Relaxed structures: AlSCl

One point defect at a time was put into AlSCl: Al vacancy; H interstitial. The perfect cell has 48 atoms. Its lattice was held, and the atoms relaxed.

A neutral Al vacancy in AlSCl (P21/m), 48-atom cell, spin-polarized, relaxed in r2SCAN+D3(BJ) (our DFT code):
47
Lattice="-10.7537 0 -0.15 -5.4136 7.2835 7.3216 5.4136 7.2835 -7.3216" pbc="T T T"
Al -5.191 6.374 -6.27
S -0.842 8.078 -6.146
Cl 0.553 7.008 -5.123
Cl -3.894 6.372 -4.641
Cl -6.832 8.086 -2.993
Cl -6.772 4.438 -2.903
Cl -1.405 4.587 -2.894
Cl -1.506 8.249 -2.726
Al -5.475 11.764 -1.475
Al -5.528 8.124 -1.359
Al -5.487 4.451 -1.259
Al -0.168 4.559 -1.223
Al -0.153 11.828 -1.176
S -9.596 2.724 -1.055
Al -0.164 8.212 -1.137
S -4.164 9.914 -1.094
S -4.187 6.304 -0.973
S -9.575 6.38 -1.044
S -9.554 10.018 -0.981
S -4.06 13.44 -1.004
S -9.577 13.657 -1.025
S -4.108 2.661 -0.83
S -6.55 11.847 0.505
S -6.579 8.192 0.709
S -6.543 4.516 0.812
S -1.209 0.902 0.874
S -1.198 4.56 0.85
S -1.172 8.194 0.949
S -1.19 11.831 0.901
Al -10.626 2.729 1.023
Al -5.25 10.061 0.952
Al -10.59 6.361 1.051
Al -5.24 6.394 1.09
Al -10.588 10.025 1.098
Al -5.1 2.82 1.241
Cl -9.272 2.698 2.608
Cl -4.011 10.157 2.639
Cl -9.27 6.358 2.661
Cl -3.973 6.473 2.744
Cl -9.299 10.02 2.734
Cl -3.86 2.91 2.902
Cl -12.118 4.535 4.161
Cl -6.818 4.545 4.479
Cl -6.882 8.183 4.477
Cl -12.247 8.157 4.859
Al -5.592 8.18 6.112
Al -10.73 7.988 6.288

A neutral Al vacancy in AlSCl (P21/m), 48-atom cell, spin-polarized, relaxed in rVV10 (our DFT code):
47
Lattice="-10.6433 0 -0.1786 -5.3383 7.3544 7.312 5.3383 7.3544 -7.312" pbc="T T T"
Al -5.159 6.435 -6.263
S -0.879 8.144 -6.198
Cl 0.537 7.041 -5.167
Cl -3.816 10.074 -4.684
Cl -3.846 6.434 -4.62
Cl 1.535 10.261 -4.408
Cl -6.745 4.507 -2.959
Cl -6.791 8.175 -3.032
Cl -1.395 4.635 -2.931
Cl -1.502 8.328 -2.764
Al -5.43 11.9 -1.45
Al -5.475 8.216 -1.379
Al -5.437 4.511 -1.306
Al -0.154 4.602 -1.238
Al -0.155 8.291 -1.154
Al -0.14 11.944 -1.194
S -9.462 2.749 -1.073
S -9.444 6.442 -1.065
S -4.107 10.024 -1.075
S -3.965 13.596 -1.093
S -4.122 6.376 -0.989
S -9.426 10.116 -1
S -9.444 13.79 -1.048
S -4.041 2.706 -0.87
S -6.538 11.938 0.539
S -6.546 8.258 0.712
S -6.505 4.556 0.793
S -1.222 0.909 0.876
S -1.209 4.603 0.856
S -1.207 11.949 0.901
Al -10.518 2.753 1.024
Al -10.486 6.425 1.049
S -1.189 8.273 0.952
Al -5.216 10.149 0.991
Al -5.188 6.449 1.1
Al -10.489 10.123 1.097
Al -5.054 2.838 1.223
Cl -9.151 6.421 2.674
Cl -3.949 10.229 2.687
Cl -3.902 6.517 2.767
Cl -9.188 10.121 2.751
Cl -12.017 4.588 4.159
Cl -6.738 4.583 4.429
Cl -6.801 8.265 4.43
Cl -12.111 8.258 4.738
Al -5.503 8.259 6.087
Al -10.584 8.082 6.189

A neutral Al vacancy in AlSCl (P21/m), 48-atom cell, spin-polarized, relaxed in HSE06+D3 (VASP):
47
Lattice="-11.2268 0 -0.0821 -5.7008 7.2907 7.5316 5.7008 7.2907 -7.5316" pbc="T T T"
Al -5.346 6.379 -6.431
S -0.771 8.132 -6.172
Cl 0.591 7.054 -5.164
Cl -4.032 6.379 -4.821
Cl -7.109 8.05 -2.975
Cl -1.462 4.582 -2.881
Cl -7.02 4.377 -2.827
Cl -1.462 11.834 -2.822
Cl -1.574 8.245 -2.694
Al -5.731 11.76 -1.538
Al -5.79 8.114 -1.359
Al -5.74 4.427 -1.187
Al -0.199 4.562 -1.234
S -4.42 9.911 -1.166
Al -0.189 11.834 -1.177
Al -0.201 8.214 -1.136
S -10.094 2.725 -1.043
S -4.441 6.295 -0.975
S -10.072 6.386 -1.015
S -10.057 10.021 -0.952
S -10.08 13.664 -0.998
S -4.369 13.414 -0.871
S -4.369 2.627 -0.758
S -6.756 11.885 0.46
S -6.783 8.225 0.727
S -1.18 0.905 0.888
S -6.74 4.54 0.903
S -1.165 4.56 0.865
Al -5.448 10.102 0.903
S -1.166 11.84 0.922
S -1.144 8.194 0.973
Al -11.053 2.729 1.059
Al -11.022 6.363 1.103
Al -5.438 6.428 1.106
Al -11.03 10.03 1.151
Al -5.289 2.85 1.334
Cl -9.681 2.705 2.622
Cl -4.204 10.241 2.576
Cl -9.685 6.361 2.693
Cl -4.162 6.538 2.745
Cl -9.731 10.03 2.774
Cl -4.013 2.965 2.963
Cl -12.614 4.553 4.285
Cl -7.224 8.186 4.699
Cl -12.882 8.122 5.3
Al -5.914 8.185 6.312
Al -11.312 7.966 6.664

A neutral H interstitial in AlSCl (P21/m), 48-atom cell, spin-polarized, relaxed in r2SCAN+D3(BJ) (our DFT code):
49
Lattice="-10.7537 0 -0.15 -5.4136 7.2835 7.3216 5.4136 7.2835 -7.3216" pbc="T T T"
Al -5.231 6.401 -6.242
Al 0.208 6.381 -6.168
Cl -3.963 6.386 -4.581
Cl 1.473 6.369 -4.513
Cl 1.407 10.015 -4.502
Cl -6.766 4.545 -2.903
Cl -6.823 8.129 -2.871
Cl -1.346 4.531 -2.845
Cl -1.412 8.188 -2.813
H 1.511 2.731 -2.414
S -9.458 2.731 -1.225
Al -5.493 4.554 -1.249
Al -5.505 8.168 -1.246
Al -0.129 8.186 -1.167
Al -0.129 11.843 -1.167
Al -5.505 11.861 -1.246
Al -0.145 4.549 -1.132
S -9.545 6.367 -0.969
S -9.542 10.015 -1.001
S -4.192 10.015 -0.991
S -9.545 13.663 -0.969
S -4.164 2.731 -0.903
S -4.15 6.371 -0.917
S -4.15 13.658 -0.917
S -6.567 0.896 0.807
S -1.253 0.883 0.832
S -6.567 4.566 0.807
S -1.253 4.58 0.832
S -6.547 8.192 0.823
S -6.547 11.838 0.823
S -1.182 8.207 0.894
S -1.182 11.823 0.894
Al -5.256 2.731 1.147
Al -10.644 6.346 1.079
Al -10.586 10.015 1.073
Al -5.215 10.015 1.095
Al -5.206 6.365 1.154
Al -11.46 2.731 2.123
Cl -9.333 2.731 2.402
Cl -3.8 10.015 2.637
Cl -9.377 6.361 2.74
Cl -9.298 10.015 2.714
Cl -3.941 6.378 2.808
Cl -12.18 8.201 4.418
Cl -12.237 4.617 4.451
Cl -6.826 4.558 4.509
Cl -6.76 8.215 4.476
Al -10.907 8.192 6.073
Al -5.559 8.197 6.19

A neutral H interstitial in AlSCl (P21/m), 48-atom cell, spin-polarized, relaxed in rVV10 (our DFT code):
49
Lattice="-10.6433 0 -0.1786 -5.3383 7.3544 7.312 5.3383 7.3544 -7.312" pbc="T T T"
Al 0.18 6.443 -6.152
Al -5.195 6.46 -6.243
Cl -3.906 6.444 -4.572
Cl 1.454 6.43 -4.479
Cl 1.379 10.112 -4.468
Cl -6.712 4.597 -2.962
Cl -1.361 4.571 -2.877
Cl -6.773 8.213 -2.927
Cl -1.428 8.269 -2.849
H 1.543 2.758 -2.408
Al -5.432 4.601 -1.286
Al -5.44 8.248 -1.281
Al -5.44 11.977 -1.281
S -9.339 2.758 -1.241
Al -0.126 8.265 -1.191
Al -0.126 11.96 -1.191
Al -0.15 4.596 -1.143
S -9.42 6.428 -1.005
S -9.416 10.112 -1.037
S -4.121 10.112 -1.006
S -9.42 13.797 -1.005
S -4.098 2.758 -0.914
S -4.078 6.434 -0.93
S -4.078 13.791 -0.93
S -6.534 0.901 0.788
S -1.27 0.879 0.838
S -6.534 4.615 0.788
S -1.27 4.637 0.838
S -6.51 8.271 0.805
S -6.51 11.954 0.805
S -1.19 8.289 0.894
S -1.19 11.936 0.894
Al -10.533 6.411 1.069
Al -10.474 10.112 1.063
Al -5.171 10.112 1.101
Al -5.222 2.758 1.152
Al -5.159 6.427 1.16
Al -11.366 2.758 2.14
Cl -9.21 2.758 2.434
Cl -3.733 10.112 2.649
Cl -9.244 6.426 2.74
Cl -9.171 10.112 2.719
Cl -3.885 6.441 2.833
Cl -12.05 8.273 4.35
Cl -12.112 4.657 4.385
Cl -6.699 8.3 4.435
Cl -6.766 4.601 4.463
Al -10.77 8.27 6.026
Al -5.489 8.274 6.169
